Relaxed structures: Ti4CN2O

In Ti4CN2O, every Ti atom was replaced by Zr or Ru. Each began in the structure of Ti4CN2O, and the atoms and the lattice relaxed within its symmetry.

Ti4CN2O (P2/m), relaxed in PBEsol (our DFT code):
{"group": "P2/m", "cell": {"a": 5.177, "b": 2.99, "c": 5.213, "beta": 109.47}, "sites": [["C", "1a", 0, 0, 0], ["N", "1e", 0.5, 0.5, 0], ["N", "1g", 0.5, 0, 0.5], ["O", "1f", 0, 0.5, 0.5], ["Ti", "2m", 0.2634, 0, 0.7674], ["Ti", "2n", 0.2552, 0.5, 0.2414]]}

Ti4CN2O (P2/m), relaxed in LDA (VASP):
{"group": "P2/m", "cell": {"a": 5.146, "b": 2.972, "c": 5.179, "beta": 109.47}, "sites": [["C", "1a", 0, 0, 0], ["N", "1e", 0.5, 0.5, 0], ["N", "1g", 0.5, 0, 0.5], ["O", "1f", 0, 0.5, 0.5], ["Ti", "2m", 0.263, 0, 0.7664], ["Ti", "2n", 0.2552, 0.5, 0.2422]]}

Zr4CN2O (P2/m), relaxed in PBEsol (our DFT code):
{"group": "P2/m", "cell": {"a": 5.598, "b": 3.244, "c": 5.63, "beta": 109.47}, "sites": [["C", "1a", 0, 0, 0], ["N", "1e", 0.5, 0.5, 0], ["N", "1g", 0.5, 0, 0.5], ["O", "1f", 0, 0.5, 0.5], ["Zr", "2m", 0.2615, 0, 0.7645], ["Zr", "2n", 0.2536, 0.5, 0.2425]]}

Zr4CN2O (P2/m), relaxed in LDA (VASP):
{"group": "P2/m", "cell": {"a": 5.571, "b": 3.228, "c": 5.598, "beta": 109.49}, "sites": [["C", "1a", 0, 0, 0], ["N", "1e", 0.5, 0.5, 0], ["N", "1g", 0.5, 0, 0.5], ["O", "1f", 0, 0.5, 0.5], ["Zr", "2m", 0.2608, 0, 0.7635], ["Zr", "2n", 0.2537, 0.5, 0.2433]]}

Ru4CN2O (P2/m), unstable to distortion according to a learned potential, relaxed in PBEsol (our DFT code):
{"group": "P2/m", "cell": {"a": 4.697, "b": 3.162, "c": 5.688, "beta": 111.08}, "sites": [["C", "1a", 0, 0, 0], ["N", "1f", 0, 0.5, 0.5], ["N", "1g", 0.5, 0, 0.5], ["O", "1e", 0.5, 0.5, 0], ["Ru", "2m", 0.221, 0, 0.7189], ["Ru", "2n", 0.2072, 0.5, 0.2342]]}

Zr4CN2O (P2/m), held on the lattice of Ti4CN2O, relaxed in r2SCAN (our DFT code):
{"group": "P2/m", "cell": {"a": 5.212, "b": 3.011, "c": 5.252, "beta": 109.45}, "sites": [["C", "1a", 0, 0, 0], ["N", "1e", 0.5, 0.5, 0], ["N", "1g", 0.5, 0, 0.5], ["O", "1f", 0, 0.5, 0.5], ["Zr", "2m", 0.2555, 0, 0.7576], ["Zr", "2n", 0.252, 0.5, 0.2465]]}

Zr4CN2O (P2/m), held on the lattice of Ti4CN2O, relaxed in PBEsol (our DFT code):
{"group": "P2/m", "cell": {"a": 5.177, "b": 2.99, "c": 5.213, "beta": 109.46}, "sites": [["C", "1a", 0, 0, 0], ["N", "1e", 0.5, 0.5, 0], ["N", "1g", 0.5, 0, 0.5], ["O", "1f", 0, 0.5, 0.5], ["Zr", "2m", 0.2549, 0, 0.756], ["Zr", "2n", 0.2523, 0.5, 0.2476]]}
